Relaxed structures: YScInN3

Biaxial strain was applied to YScInN3 in the (110) plane. Positive strain is tensile. The atoms and the rest of the lattice relaxed, so that the only stress is the imposed one.

YScInN3 (I4mm), +1.5% biaxial strain in the (110) plane, relaxed in PBE (VASP):
{"group": "Fmm2", "cell": {"a": 4.68, "b": 4.801, "c": 14.382}, "sites": [["In", "4a", 0, 0, 0.0076], ["N", "4a", 0, 0, 0.166], ["N", "4a", 0, 0, 0.5038], ["N", "4a", 0, 0, 0.8215], ["Sc", "4a", 0, 0, 0.6671], ["Y", "4a", 0, 0, 0.3341]]}

YScInN3 (I4mm), +3% biaxial strain in the (110) plane, relaxed in PBE (VASP):
{"group": "Fmm2", "cell": {"a": 4.632, "b": 4.872, "c": 14.594}, "sites": [["In", "4a", 0, 0, 0.0099], ["N", "4a", 0, 0, 0.1659], ["N", "4a", 0, 0, 0.5028], ["N", "4a", 0, 0, 0.8189], ["Sc", "4a", 0, 0, 0.6684], ["Y", "4a", 0, 0, 0.3341]]}

YScInN3 (I4mm), +4.5% biaxial strain in the (110) plane, relaxed in PBE (VASP):
{"group": "Fmm2", "cell": {"a": 4.587, "b": 4.943, "c": 14.807}, "sites": [["In", "4a", 0, 0, 0.0125], ["N", "4a", 0, 0, 0.1658], ["N", "4a", 0, 0, 0.5013], ["N", "4a", 0, 0, 0.8162], ["Sc", "4a", 0, 0, 0.6699], ["Y", "4a", 0, 0, 0.3343]]}

YScInN3 (I4mm), +4.5% biaxial strain in the (110) plane, other dimensions held, relaxed in PBE (VASP):
{"group": "Fmm2", "cell": {"a": 4.73, "b": 4.943, "c": 14.807}, "sites": [["In", "4a", 0, 0, 0.0121], ["N", "4a", 0, 0, 0.1661], ["N", "4a", 0, 0, 0.5022], ["N", "4a", 0, 0, 0.8167], ["Sc", "4a", 0, 0, 0.6694], ["Y", "4a", 0, 0, 0.3333]]}
